Zr3Pd4Bi4 (I-42m)

This crystal was built from Zr3Pd4Sb4 (I-42m) by replacing Sb by As, then replacing As by Bi.

Our DFT code relaxed the cell in r2SCAN, with our DFT code's soft PAW datasets, plane waves to 500 eV, Gaussian smearing of 0.02 eV. That geometry also served for G0W0@r2SCAN (VASP). A copy was also relaxed with PBEsol (our DFT code).

Computing times, on virtual CPUs of a shared AMD EPYC server
Method | k-points | One run
r2SCAN (our DFT code) | 6×6×6 | 2 min on 1 CPU
PBEsol (our DFT code) | 6×6×6 | 66 s on 1 CPU
TASK (GPAW) | 6×6×6 | not given
r2SCAN+SOC (our DFT code) | 6×6×6 | 2.4 min on 2 CPUs
HISS (our DFT code) | 3×3×3 | 70 s on 2 CPUs
HSE06 (our DFT code) | 3×3×3 | 65 s on 2 CPUs
G0W0@r2SCAN (VASP) | 2×2×2 | not given
evGW@r2SCAN (VASP) | 2×2×2 | not given
One run is the wall time to compute the 11-atom cell from scratch, at fixed geometry with those k-points, plus any analysis of its bands, orbitals and charges, which differs between methods. Semilocal runs correct the energies, forces and stresses of HISS (our DFT code) and HSE06 (our DFT code) for a coarse k-mesh, and a single run's time leaves them out.

The G0W0@r2SCAN gap is rough, as its basis and k-mesh aren't fully converged. Spin-orbit coupling is left out of the properties listed below, though the crystal holds Bi.

The crystal is tetragonal (I-42m). Its primitive cell in JSON:
{"lattice_angstrom": [[-3.2414, 3.2414, 6.3598], [3.2414, -3.2414, 6.3598], [3.2414, 3.2414, -6.3598]], "species": ["Zr", "Zr", "Zr", "Pd", "Pd", "Pd", "Pd", "Bi", "Bi", "Bi", "Bi"], "fractional": [[0.0, 0.0, 0.0], [0.25, 0.75, 0.5], [0.75, 0.25, 0.5], [0.8958, 0.3639, 0.0], [0.6361, 0.6361, 0.532], [0.3639, 0.8958, 0.0], [0.1042, 0.1042, 0.468], [0.0, 0.5, 0.5], [0.5, 0.0, 0.5], [0.2675, 0.2675, 0.0], [0.7325, 0.7325, 0.0]]}

At 0 K, r2SCAN finds no imaginary vibration at the zone centre.

Method | Band gap (eV) | Formation energy (eV/atom) | Volume per atom (Å³) | Bulk modulus (GPa)
r2SCAN | 0.46 | −0.607 | 24.30 | n/a
G0W0@r2SCAN | 0.63 | n/a | n/a | n/a
PBEsol | 0.30 | −0.551 | 23.74 | 103

In r2SCAN the gap is indirect; the valence edge is mainly Zr d and Bi p; the conduction edge is mainly Zr d and Pd d. evGW@r2SCAN tends to overestimate gaps. The self-consistent evGW@r2SCAN in the program VASP gives a band gap of 0.68 eV.